Computed properties of Zn7S2Te5 (R3m)

The starting structure is that of ZnTe (F-43m), with 2/7 of the Te replaced by S in one ordered arrangement.

Method
The geometry is from HSE06 (our DFT code, 420 eV cutoff) under symmetry constraints. Values from the machine-learned potential SevenNet-l3i5, the hybrid HISS (our DFT code) and PBEsol (our DFT code) follow a separate relaxation.

Computing times, on virtual CPUs of a shared AMD EPYC server
Method | k-points | One run
HSE06 (our DFT code) | 5×5×5 | 95 s on 8 CPUs
HSE06 (VASP) | 3×3×3 | not given
PBEsol (our DFT code) | 7×7×7 | 2.1 min on 2 CPUs
r2SCAN (our DFT code) | 7×7×7 | 3.3 min on 4 CPUs
r2SCAN+SOC (our DFT code) | 7×7×7 | 3.9 min on 6 CPUs
HISS (our DFT code) | 3×3×3 | 1.9 min on 2 CPUs
SevenNet-l3i5 | n/a | under 1 s on 1 CPU
One run is the wall time to compute the 14-atom cell from scratch, at fixed geometry with those k-points, plus any analysis of its bands, orbitals and charges, which differs between methods. Semilocal runs correct the energies, forces and stresses of HSE06 (our DFT code), HSE06 (VASP) and HISS (our DFT code) for a coarse k-mesh, and a single run's time leaves them out.

The formation energy's elemental references include the S8 molecule. HISS is a doubly range-separated hybrid on PBE, with exact exchange only at middle range.

Structure
data_Zn7S2Te5
_symmetry_space_group_name_H-M 'R3m'
_symmetry_Int_Tables_number 160
_cell_length_a 4.209
_cell_length_b 4.209
_cell_length_c 72.106
_cell_angle_alpha 90
_cell_angle_beta 90
_cell_angle_gamma 120
loop_
_atom_site_label
_atom_site_fract_x
_atom_site_fract_y
_atom_site_fract_z
S1 0 0 0.1054
S2 0 0 0.6806
Zn1 0 0 0.6481
Zn2 0 0 0.9312
Zn3 0 0 0.2144
Zn4 0 0 0.4976
Zn5 0 0 0.7807
Zn6 0 0 0.0729
Zn7 0 0 0.3559
Te1 0 0 0.9678
Te2 0 0 0.251
Te3 0 0 0.5342
Te4 0 0 0.8175
Te5 0 0 0.3927

Properties
Method | Formation energy (eV/atom) | Bulk modulus (GPa) | Shear modulus (GPa)
HSE06 | −0.660 | n/a | n/a
SevenNet-l3i5 | −0.521 | 49 | 20
HISS | n/a | 57 | 28
PBEsol | −0.464 | 55 | 25

The force field Stillinger-Weber disagrees on the bulk modulus, giving 78 GPa.

Stability
At 0 K, PBEsol finds no imaginary vibration at the zone centre.